Relaxed structures: CuAlO2

In CuAlO2, a fraction x of the O atoms was replaced by S. Every composition used one cell of 8 atoms with 4 of these sites, and the atoms and the lattice relaxed.

Cu2Al2SO3 (Pm), unstable to distortion according to a learned potential, relaxed in PBEsol:
{"group": "Pm", "cell": {"a": 5.13, "b": 3.027, "c": 6.084, "beta": 109.72}, "sites": [["Al", "1a", 0.979, 0, 0.485], ["Al", "1b", 0.4542, 0.5, 0.4757], ["Cu", "1a", 0.1427, 0, 0.0006], ["Cu", "1b", 0.5241, 0.5, 0.9742], ["O", "1a", 0.2513, 0, 0.3298], ["O", "1b", 0.1952, 0.5, 0.6401], ["O", "1b", 0.7265, 0.5, 0.3278], ["S", "1a", 0.7269, 0, 0.7667]]}

CuAlSO (P2/m), unstable to distortion according to a learned potential, relaxed in r2SCAN:
{"group": "P2/m", "cell": {"a": 5.331, "b": 3.152, "c": 6.282, "beta": 95.91}, "sites": [["Al", "1c", 0, 0, 0.5], ["Al", "1h", 0.5, 0.5, 0.5], ["Cu", "1a", 0, 0, 0], ["Cu", "1e", 0.5, 0.5, 0], ["O", "2n", 0.1995, 0.5, 0.6092], ["S", "2m", 0.3234, 0, 0.2329]]}

CuAlSO (P2/m), unstable to distortion according to a learned potential, relaxed in PBEsol:
{"group": "P2/m", "cell": {"a": 5.346, "b": 3.146, "c": 6.194, "beta": 96.03}, "sites": [["Al", "1c", 0, 0, 0.5], ["Al", "1h", 0.5, 0.5, 0.5], ["Cu", "1a", 0, 0, 0], ["Cu", "1e", 0.5, 0.5, 0], ["O", "2n", 0.1991, 0.5, 0.6114], ["S", "2m", 0.3261, 0, 0.229]]}

Cu2Al2S3O (Pm), relaxed in PBEsol:
{"group": "Pm", "cell": {"a": 5.818, "b": 3.375, "c": 6.576, "beta": 112.51}, "sites": [["Al", "1a", 0.9284, 0, 0.4687], ["Al", "1b", 0.499, 0.5, 0.4963], ["Cu", "1a", 0.1488, 0, 0.9292], ["Cu", "1b", 0.4992, 0.5, 0.0471], ["O", "1b", 0.7368, 0.5, 0.3447], ["S", "1a", 0.215, 0, 0.2822], ["S", "1a", 0.7345, 0, 0.7231], ["S", "1b", 0.2385, 0.5, 0.7086]]}

CuAlS2 (R-3m), relaxed in r2SCAN:
{"group": "R-3m", "cell": {"a": 3.538, "c": 20.486}, "sites": [["Al", "3b", 0, 0, 0.5], ["Cu", "3a", 0, 0, 0], ["S", "6c", 0, 0, 0.104]]}
